MoInO4 (C2/c)

The starting structure is a calculated one from the Alexandria database (agm002173441).

Method
r2SCAN: meta-GGA DFT (VASP), gave the structure
MACE-MPA-0: machine-learned potential, relaxed for itself

Computing times, on virtual CPUs of a shared Intel Xeon server
Method | k-points | One run
r2SCAN (VASP) | 7×7×9 | not given
SCAN+rVV10 (VASP) | 7×7×9 | not given
HSE06 (VASP) | 4×4×5 | not given
MACE-MPA-0 | n/a | under 1 s on 1 CPU
PBEsol+DMFT (w2dynamics) | 8×8×8 | 20 min on 8 CPUs
One run is the wall time to compute the 12-atom cell from scratch, at fixed geometry with those k-points, plus any analysis of its bands, orbitals and charges, which differs between methods. DMFT's k-points and times are for primitive cells, which can have fewer atoms, and one run covers its bands and all the iterations of its loop.

The density of states is a broadened average over interpolated bands, and can be 20% or more from the value at the Fermi level itself.

Structure
The crystal is monoclinic (C2/c). Its primitive cell in fractional coordinates:
a, b, c = 6.457, 6.457, 4.962 Å; α, β, γ = 110.91°, 110.91°, 115.42°
O 0.8686 0.4589 0.6625
O 0.1314 0.5411 0.3375
O 0.5411 0.1314 0.8375
O 0.4589 0.8686 0.1625
O 0.7809 0.7123 0.217
O 0.2191 0.2877 0.783
O 0.2877 0.2191 0.283
O 0.7123 0.7809 0.717
Mo 0.3979 0.6021 0.25
Mo 0.6021 0.3979 0.75
In 0.8666 0.1334 0.25
In 0.1334 0.8666 0.75

Stability
At 0 K, MACE-MPA-0 finds no imaginary vibration in a supercell of 24 atoms.

Properties
Property | Method and value
Formation energy (eV/atom) | r2SCAN gives −1.951
Volume per atom (Å³) | r2SCAN gives 11.59, MACE-MPA-0 gives 12.17
Bulk modulus (GPa) | MACE-MPA-0 gives 125
Density of states within 0.4 eV of E_F (states/eV per atom) | r2SCAN gives 0.42

It has no band gap in r2SCAN, and the states at the Fermi level are mainly Mo d. Dynamical mean-field theory (PBEsol+DMFT in w2dynamics; U = 3.7 eV and J = 0.53 eV on Mo d; a static U of 8 eV on O p) describes the paramagnet at 600 K. Such results depend on U and J, and some true Mott insulators stay metals. The paramagnet is a metal whose quasiparticles are damped, so its mass enhancement is rough. It has a mass enhancement of 2.3 and no large unscreened d moment.